Relaxed structures: Y3GaO6

Hydrostatic pressure was applied to Y3GaO6. The atoms and the lattice relaxed at each pressure.

Y3GaO6 (Cmc21), relaxed in r2SCAN (VASP):
{"group": "Cmc2_1", "cell": {"a": 8.85, "b": 11.1, "c": 5.408}, "sites": [["Ga", "4a", 0, 0.3069, 0.578], ["O", "4a", 0, 0.2848, 0.2406], ["O", "4a", 0, 0.4606, 0.7222], ["O", "8b", 0.1578, 0.236, 0.7566], ["O", "8b", 0.1604, 0.0168, 0.2738], ["Y", "4a", 0, 0.1023, 0.9998], ["Y", "8b", 0.1934, 0.3946, 0.0463]]}

Y3GaO6 (Cmc21), at 2.5 GPa, relaxed in r2SCAN (VASP):
{"group": "Cmc2_1", "cell": {"a": 8.799, "b": 11.032, "c": 5.385}, "sites": [["Ga", "4a", 0, 0.3072, 0.4224], ["O", "4a", 0, 0.284, 0.7596], ["O", "4a", 0, 0.4615, 0.2777], ["O", "8b", 0.1584, 0.2364, 0.243], ["O", "8b", 0.1604, 0.0169, 0.7264], ["Y", "4a", 0, 0.1025, 0.0004], ["Y", "8b", 0.1931, 0.3947, 0.9535]]}

Y3GaO6 (Cmc21), at 2.5 GPa, relaxed in PBEsol (VASP):
{"group": "Cmc2_1", "cell": {"a": 8.741, "b": 10.96, "c": 5.357}, "sites": [["Ga", "4a", 0, 0.3073, 0.577], ["O", "4a", 0, 0.2836, 0.2389], ["O", "4a", 0, 0.4627, 0.724], ["O", "8b", 0.1593, 0.2364, 0.7581], ["O", "8b", 0.1602, 0.0167, 0.2731], ["Y", "4a", 0, 0.1025, 0.9985], ["Y", "8b", 0.1929, 0.395, 0.0467]]}

Y3GaO6 (Cmc21), at 5 GPa, relaxed in r2SCAN (VASP):
{"group": "Cmc2_1", "cell": {"a": 8.751, "b": 10.968, "c": 5.364}, "sites": [["Ga", "4a", 0, 0.3073, 0.5773], ["O", "4a", 0, 0.2833, 0.2403], ["O", "4a", 0, 0.4623, 0.7225], ["O", "8b", 0.1589, 0.2366, 0.7573], ["O", "8b", 0.1604, 0.0171, 0.2734], ["Y", "4a", 0, 0.1027, 0.9993], ["Y", "8b", 0.1927, 0.3949, 0.0467]]}

Y3GaO6 (Cmc21), at 5 GPa, relaxed in PBEsol (VASP):
{"group": "Cmc2_1", "cell": {"a": 8.694, "b": 10.897, "c": 5.335}, "sites": [["Ga", "4a", 0, 0.3075, 0.4233], ["O", "4a", 0, 0.2829, 0.7612], ["O", "4a", 0, 0.4634, 0.2756], ["O", "8b", 0.1598, 0.2367, 0.2417], ["O", "8b", 0.1602, 0.0169, 0.7271], ["Y", "4a", 0, 0.1027, 0.0019], ["Y", "8b", 0.1926, 0.3951, 0.9531]]}

Y3GaO6 (Cmc21), at 10 GPa, relaxed in r2SCAN (VASP):
{"group": "Cmc2_1", "cell": {"a": 8.666, "b": 10.856, "c": 5.325}, "sites": [["Ga", "4a", 0, 0.3076, 0.4234], ["O", "4a", 0, 0.2821, 0.76], ["O", "4a", 0, 0.4635, 0.2765], ["O", "8b", 0.1599, 0.2371, 0.2422], ["O", "8b", 0.1604, 0.0175, 0.727], ["Y", "4a", 0, 0.1031, 0.0015], ["Y", "8b", 0.1922, 0.3951, 0.9529]]}

Y3GaO6 (Cmc21), at 10 GPa, relaxed in PBEsol (VASP):
{"group": "Cmc2_1", "cell": {"a": 8.609, "b": 10.783, "c": 5.295}, "sites": [["Ga", "4a", 0, 0.3079, 0.5761], ["O", "4a", 0, 0.2817, 0.2386], ["O", "4a", 0, 0.4646, 0.7261], ["O", "8b", 0.1601, 0.0174, 0.2722], ["O", "8b", 0.1609, 0.2372, 0.7587], ["Y", "4a", 0, 0.103, 0.997], ["Y", "8b", 0.192, 0.3954, 0.0472]]}
